Relaxed structures: LaRu3Si2

In LaRu3Si2, one La atom in 9 was replaced by Zr or Ba. All runs used one cell of 54 atoms, in which the atoms and the lattice relaxed.

Zr substituting for La in LaRu3Si2 (P6/mmm), 1 in 9, relaxed in PBEsol (doubtful: the cells may differ in a second way, such as a distortion that only some of them made, so their differences needn't come from the stated change):
54
Lattice="-9.7042 0 0.0001 4.8521 0 -8.4041 0 -10.6955 0" pbc="T T T"
Ru 0.002 -8.735 -8.403
Ru 0.002 -1.964 -8.403
Ru -2.57 -9.069 -7.1
Ru 2.576 -9.07 -7.1
Ru -2.57 -1.63 -7.1
Ru 2.576 -1.629 -7.1
Ru -2.307 -5.349 -6.947
Ru 2.311 -5.349 -6.947
Ru -4.85 -9.074 -5.763
Ru -4.85 -1.625 -5.763
Si -3.286 -7.162 -5.706
Si 3.29 -7.162 -5.707
Ru -4.85 -5.349 -5.737
Si -3.286 -3.537 -5.706
Si 3.29 -3.537 -5.707
La 0.002 -7.136 -5.615
La 0.002 -3.563 -5.615
La 0.002 -0.002 -5.614
Si -3.104 -0.002 -5.399
Si 3.108 -0.002 -5.399
Ru -2.413 -8.735 -4.22
Ru 2.417 -8.735 -4.22
Ru -7.228 -5.349 -4.186
Ru -2.472 -5.349 -4.186
Ru -2.413 -1.964 -4.22
Ru 2.417 -1.964 -4.22
Si -1.737 -0.002 -3.032
Si 1.742 -0.002 -3.032
Ru 0.002 -5.349 -2.949
La -4.85 -7.114 -2.813
La -4.85 -3.585 -2.813
La -4.85 -0.002 -2.813
Si -1.562 -7.162 -2.721
Si 1.566 -7.162 -2.721
Si -1.562 -3.537 -2.721
Si 1.566 -3.537 -2.721
Ru 0.002 -9.069 -2.643
Ru 0.002 -1.63 -2.643
Ru -7.382 -5.349 -1.351
Ru -2.316 -5.349 -1.35
Ru -7.405 -9.074 -1.338
Ru -2.294 -9.075 -1.337
Ru -7.405 -1.625 -1.338
Ru -2.294 -1.624 -1.337
Ru -4.85 -5.349 -0.068
Si -6.574 -7.162 -0.012
Si -3.126 -7.162 -0.012
La 0.003 -7.102 -0.012
La 0.003 -3.597 -0.012
Si -6.574 -3.537 -0.012
Si -3.126 -3.537 -0.012
Si -6.216 -0.002 -0.008
Si -3.484 -0.002 -0.008
Zr 0.004 -0.002 -0.011

Ba substituting for La in LaRu3Si2 (P6/mmm), 1 in 9, relaxed in PBEsol:
{"group": "P6/mmm", "cell": {"a": 10.212, "c": 9.846}, "sites": [["Ba", "1a", 0, 0, 0], ["La", "2c", "1/3", "2/3", 0], ["La", "2e", 0, 0, 0.3313], ["La", "4h", "1/3", "2/3", 0.3334], ["Ru", "3g", 0, 0.5, 0.5], ["Ru", "6i", 0, 0.5, 0.1672], ["Ru", "6m", 0.1671, 0.3342, 0.5], ["Ru", "12o", 0.1705, 0.341, 0.1672], ["Si", "6j", 0, 0.3336, 0], ["Si", "12n", 0, 0.333, 0.3336]]}

Ba substituting for La in LaRu3Si2 (P6/mmm), 1 in 9, relaxed in r2SCAN:
{"group": "P6/mmm", "cell": {"a": 10.32, "c": 9.807}, "sites": [["Ba", "1a", 0, 0, 0], ["La", "2c", "1/3", "2/3", 0], ["La", "2e", 0, 0, 0.3317], ["La", "4h", "1/3", "2/3", 0.3333], ["Ru", "3g", 0, 0.5, 0.5], ["Ru", "6i", 0, 0.5, 0.1672], ["Ru", "6m", 0.167, 0.3339, 0.5], ["Ru", "12o", 0.1701, 0.3401, 0.1672], ["Si", "6j", 0, 0.3338, 0], ["Si", "12n", 0, 0.3331, 0.3335]]}
